Relaxed structures: Fe5Ni2

In Fe5Ni2, every Ni atom was replaced by Co or Pt. Each began in the structure of Fe5Ni2, and the atoms and the lattice relaxed within its symmetry.

Fe5Pt2 (C2/m), held on the lattice of Fe5Ni2, spin-polarized, relaxed in PBEsol (VASP) (doubtful):
{"group": "C2/m", "cell": {"a": 8.235, "b": 2.433, "c": 7.693, "beta": 97.59}, "sites": [["Fe", "2c", 0, 0, 0.5], ["Fe", "4i", 0.0697, 0.5, 0.8057], ["Fe", "4i", 0.1395, 0, 0.0597], ["Pt", "4i", 0.2155, 0.5, 0.3427]]}
